Computed properties of PbNaO2 (P4/mmm)

PbNaO2 was derived from CaAgO2 (Cmme) by replacing Ag by Na, then replacing Ca by Pb.

Method
PBEsol: plane-wave DFT (VASP), gave the structure
SevenNet-0: machine-learned potential, relaxed for itself

Computing times, on virtual CPUs of a shared server
Method | k-points | One run
PBEsol (VASP) | 12×12×9 | 90 s on 1 CPU
r2SCAN (VASP) | 12×12×9 | 2.6 min on 2 CPUs
SevenNet-0 | n/a | under 1 s on 1 CPU
One run is the wall time to compute the 4-atom cell from scratch, at fixed geometry with those k-points, plus any analysis of its bands, orbitals and charges, which differs between methods.

A machine-learned potential finds that this structure, once disturbed, distorts and gains at least 22 meV per atom. The density of states is a broadened average over interpolated bands, and can be 20% or more from the value at the Fermi level itself. The Fermi velocity is from interpolated bands, which at times puts it 10 to 20% too low.

Structure
{"space_group": "P4/mmm (No. 123)", "abc_angstrom": [3.476, 3.476, 4.538], "angles": [90, 90, 90], "sites": [["O", "1b", 0, 0, 0.5], ["O", "1c", 0.5, 0.5, 0], ["Pb", "1a", 0, 0, 0], ["Na", "1d", 0.5, 0.5, 0.5]]}

Stability
At 0 K, PBEsol finds no imaginary vibration at the zone centre, though SevenNet-0 finds it unstable, with imaginary vibration at the zone centre (down to 101i cm⁻¹).

Properties
Formation energy (eV/atom): PBEsol gives −1.227, SevenNet-0 gives −1.180
Volume per atom (Å³): PBEsol gives 13.71, SevenNet-0 gives 14.17
Bulk modulus (GPa): PBEsol gives 104, SevenNet-0 gives 79
Density of states at E_F (states/eV per atom): PBEsol gives 0.18
Shear modulus (GPa): PBEsol gives 56, SevenNet-0 gives 48
Debye temperature from elasticity (K): PBEsol gives 368, SevenNet-0 gives 341
Highest phonon at Γ (cm⁻¹): PBEsol gives 419, SevenNet-0 gives 368
Mean Fermi velocity (10⁵ m/s): PBEsol gives 7.6

It has no band gap in PBEsol, and the states at the Fermi level are mainly O p and Pb s.